Relaxed structures: SnGe2Te3

One point defect at a time was put into SnGe2Te3: Ge vacancy (site 1 of 2); Ge vacancy (site 2 of 2); O interstitial. The perfect cell has 24 atoms. Its lattice was held, and the atoms relaxed.

A neutral Ge vacancy (site 1 of 2) in SnGe2Te3 (P3m1), 24-atom cell, relaxed in r2SCAN+rVV10:
{"group": "P3m1", "cell": {"a": 8.515, "c": 11.073}, "sites": [["Ge", "1b", "1/3", "2/3", 0.2907], ["Ge", "3d", 0.0076, 0.5038, 0.02], ["Ge", "3d", 0.34, 0.17, 0.3377], ["Sn", "1c", "2/3", "1/3", 0.6632], ["Sn", "3d", 0.1664, 0.3327, 0.6695], ["Te", "1a", 0, 0, 0.4642], ["Te", "1b", "1/3", "2/3", 0.8208], ["Te", "1c", "2/3", "1/3", 0.1449], ["Te", "3d", 0.0014, 0.5007, 0.4629], ["Te", "3d", 0.1677, 0.3354, 0.1429], ["Te", "3d", 0.3324, 0.1662, 0.8177]]}

A neutral Ge vacancy (site 1 of 2) in SnGe2Te3 (P3m1), 24-atom cell, relaxed in rVV10:
{"group": "P3m1", "cell": {"a": 8.716, "c": 11.323}, "sites": [["Ge", "1c", "2/3", "1/3", 0.2886], ["Ge", "3d", 0.1636, 0.3272, 0.3383], ["Ge", "3d", 0.34, 0.17, 0.0194], ["Sn", "1a", 0, 0, 0.666], ["Sn", "3d", 0.0005, 0.5002, 0.6706], ["Te", "1a", 0, 0, 0.1434], ["Te", "1b", "1/3", "2/3", 0.4636], ["Te", "1c", "2/3", "1/3", 0.8206], ["Te", "3d", 0.1674, 0.3348, 0.8189], ["Te", "3d", 0.335, 0.1675, 0.4628], ["Te", "3d", 0.5003, 0.0007, 0.1411]]}

A neutral Ge vacancy (site 2 of 2) in SnGe2Te3 (P3m1), 24-atom cell, relaxed in r2SCAN+rVV10:
{"group": "P3m1", "cell": {"a": 8.515, "c": 11.073}, "sites": [["Ge", "1a", 0, 0, 0.0082], ["Ge", "3d", 0.002, 0.501, 0.0142], ["Ge", "3d", 0.3419, 0.1709, 0.34], ["Sn", "1c", "2/3", "1/3", 0.6381], ["Sn", "3d", 0.1669, 0.3339, 0.6703], ["Te", "1a", 0, 0, 0.463], ["Te", "1b", "1/3", "2/3", 0.8225], ["Te", "1c", "2/3", "1/3", 0.1438], ["Te", "3d", 0.0025, 0.5012, 0.465], ["Te", "3d", 0.1672, 0.3345, 0.1423], ["Te", "3d", 0.3381, 0.169, 0.8151]]}

A neutral Ge vacancy (site 2 of 2) in SnGe2Te3 (P3m1), 24-atom cell, relaxed in rVV10:
{"group": "P3m1", "cell": {"a": 8.716, "c": 11.323}, "sites": [["Ge", "1c", "2/3", "1/3", 0.0093], ["Ge", "3d", 0.0072, 0.5036, 0.3401], ["Ge", "3d", 0.1656, 0.3311, 0.0153], ["Sn", "1b", "1/3", "2/3", 0.6353], ["Sn", "3d", 0.3329, 0.1664, 0.671], ["Te", "1a", 0, 0, 0.8216], ["Te", "1b", "1/3", "2/3", 0.1428], ["Te", "1c", "2/3", "1/3", 0.4628], ["Te", "3d", 0.0057, 0.5028, 0.8144], ["Te", "3d", 0.1646, 0.3293, 0.464], ["Te", "3d", 0.3327, 0.1663, 0.1431]]}

A neutral O interstitial in SnGe2Te3 (P3m1), 24-atom cell, relaxed in r2SCAN+rVV10:
{"group": "P3m1", "cell": {"a": 8.515, "c": 11.073}, "sites": [["Ge", "1a", 0, 0, 0.4186], ["Ge", "1c", "2/3", "1/3", 0.0115], ["Ge", "3d", 0.1716, 0.3431, 0.0032], ["Ge", "3d", 0.5082, 0.0165, 0.309], ["O", "1a", 0, 0, 0.5859], ["Sn", "1b", "1/3", "2/3", 0.6827], ["Sn", "3d", 0.2988, 0.1494, 0.6671], ["Te", "1a", 0, 0, 0.8522], ["Te", "1b", "1/3", "2/3", 0.1393], ["Te", "1c", "2/3", "1/3", 0.4517], ["Te", "3d", 0.1858, 0.3715, 0.451], ["Te", "3d", 0.333, 0.1665, 0.1383], ["Te", "3d", 0.5008, 0.0015, 0.825]]}

A neutral O interstitial in SnGe2Te3 (P3m1), 24-atom cell, relaxed in rVV10:
{"group": "P3m1", "cell": {"a": 8.716, "c": 11.323}, "sites": [["Ge", "1a", 0, 0, 0.4212], ["Ge", "1c", "2/3", "1/3", 0.0111], ["Ge", "3d", 0.1706, 0.3413, 0.0048], ["Ge", "3d", 0.5087, 0.0173, 0.3101], ["O", "1a", 0, 0, 0.5872], ["Sn", "1b", "1/3", "2/3", 0.6824], ["Sn", "3d", 0.3016, 0.1508, 0.6688], ["Te", "1a", 0, 0, 0.851], ["Te", "1b", "1/3", "2/3", 0.1386], ["Te", "1c", "2/3", "1/3", 0.4549], ["Te", "3d", 0.1855, 0.3709, 0.4487], ["Te", "3d", 0.3325, 0.1662, 0.1374], ["Te", "3d", 0.501, 0.002, 0.8223]]}
